Computed properties of Al5P2AsSb2 (R3m)

Al5P2AsSb2 was modelled from In5P2AsSb2 (R3m; itself made from InP by substitution) by replacing In by Al.

r2SCAN: meta-GGA DFT (our DFT code), gave the structure
HSE06: hybrid DFT (our DFT code), at the r2SCAN geometry

Computing times, on virtual CPUs of a shared AMD EPYC server
Method | k-points | One run
r2SCAN (our DFT code) | 7×7×7 | 2 min on 1 CPU
r2SCAN+SOC (our DFT code) | 7×7×7 | 1.9 min on 2 CPUs
HSE06 (our DFT code) | 4×4×4 | 59 s on 2 CPUs
r2SCANh (our DFT code) | 4×4×4 | 73 s on 2 CPUs
One run is the wall time to compute the 10-atom cell from scratch, at fixed geometry with those k-points, plus any analysis of its bands, orbitals and charges, which differs between methods.

Spin-orbit coupling is left out of the properties listed below, though the crystal holds Sb. The formation energy's elemental references include orthorhombic P. For the thermal conductivity, force constants were fitted to randomly displaced supercells, with k-meshes of their own, for the phonons' Boltzmann equation with three-phonon, four-phonon and isotope scattering. The crystal is perfect, ordered and at its 0 K volume, and conduction and scattering by electrons are left out. With r2SCAN or PBEsol, half of about 90 measured crystals came within a fifth and nine in ten within a factor of 2, not counting the softest and most anharmonic, for which no value is given. A random alloy can conduct several times less than an ordered one, and tens of times less if its masses differ widely. A learned potential lacks long-range dipole forces, and is typically 10 to 25% from DFT.

Property | Method and value
Band gap (eV) | r2SCAN gives 0.79, HSE06 gives 1.11
Formation energy (eV/atom) | r2SCAN gives −0.458
Volume per atom (Å³) | r2SCAN gives 24.38
Mean lattice thermal conductivity at 300 K (W/(m K)) | r2SCAN gives 30.6

In r2SCAN the gap is indirect; the valence edge is mainly Sb p; the conduction edge is mainly Al p. PBEsol in our DFT code disagrees on the band gap, giving 0.39 eV. LDA in the program VASP disagrees on the band gap, giving 0.43 eV.

At 0 K, r2SCAN finds no imaginary vibration at the zone centre.

The crystal is trigonal (R3m). Its primitive cell in fractional coordinates:
a, b, c = 4.095, 4.095, 16.955 Å; α, β, γ = 90°, 96.94°, 120°
P 0.4942 0.7471 0.2413
P 0.7053 0.3527 0.058
As 0.0998 0.5499 0.6497
Al 0.0109 0.0055 0.0164
Al 0.1974 0.5987 0.7961
Al 0.4021 0.201 0.6031
Al 0.5884 0.7942 0.3826
Al 0.7998 0.3999 0.1997
Sb 0.9054 0.9527 0.8582
Sb 0.2966 0.1483 0.4449